Trigonal Pb2SiC from first principles

This crystal was derived from Ge2SiC (P3m1; itself made from Ge by substitution) by replacing Ge by Pb.

We optimised the atoms and lattice with plane-wave PBEsol, keeping the symmetry. For comparison we relaxed it with the hybrid HSE06, the machine-learned potential PET-MAD-S 1.6 and r2SCAN.

Computing times, on virtual CPUs of a shared AMD EPYC server
Method | k-points | One run
PBEsol | 12×12×3 | 34 s on 1 CPU
r2SCAN | 12×12×3 | 38 s on 1 CPU
HSE06 | 10×10×3 | 52 s on 6 CPUs
PET-MAD-S 1.6 | n/a | under 1 s on 1 CPU
One run is the wall time to compute the 8-atom cell from scratch, at fixed geometry with those k-points, plus any analysis of its bands, orbitals and charges, which differs between methods.

An atom moved by 0.9 Å as the cell relaxed, so its bonds may not be those that it was built with. The cell's proportions changed by 52% as it relaxed. A machine-learned potential finds that this structure, once disturbed, distorts and gains at least 90 meV per atom. The formation energy's elemental references include diamond-cubic C. HSE06 tends to make a metal's bands too wide and its moments too large, so a GGA is often nearer to measurement. The density of states is a broadened average over interpolated bands, and can be 20% or more from the value at the Fermi level itself.

The crystal is trigonal (P3m1). Its primitive cell in extended XYZ format, in Å:
8
Lattice="3.3225 0 0 -1.6612 2.8774 0 0 0 17.3653" pbc="T T T"
C 0 0 2.399
C 0 1.918 4.761
Si 1.661 0.959 14.963
Si 0 1.918 2.909
Pb 0 0 5.915
Pb 0 0 9.07
Pb 0 0 17.339
Pb 1.661 0.959 12.106

At 0 K, PBEsol finds a vibration that is very soft or unstable. In PBEsol it is unstable against its elements.

Method | Formation energy (eV/atom) | Volume per atom (Å³) | Density of states at E_F (states/eV per atom) | Highest phonon at Γ (cm⁻¹)
PBEsol | 0.643 | 20.75 | 0.44 | 774
HSE06 | 0.718 | 21.13 | 0.33 | 802
PET-MAD-S 1.6 | 0.659 | 21.45 | n/a | 794
r2SCAN | 0.641 | 21.35 | 0.45 | 792

It has no band gap in PBEsol, and the states at the Fermi level are mainly Pb p and C p. It has none in HSE06 either.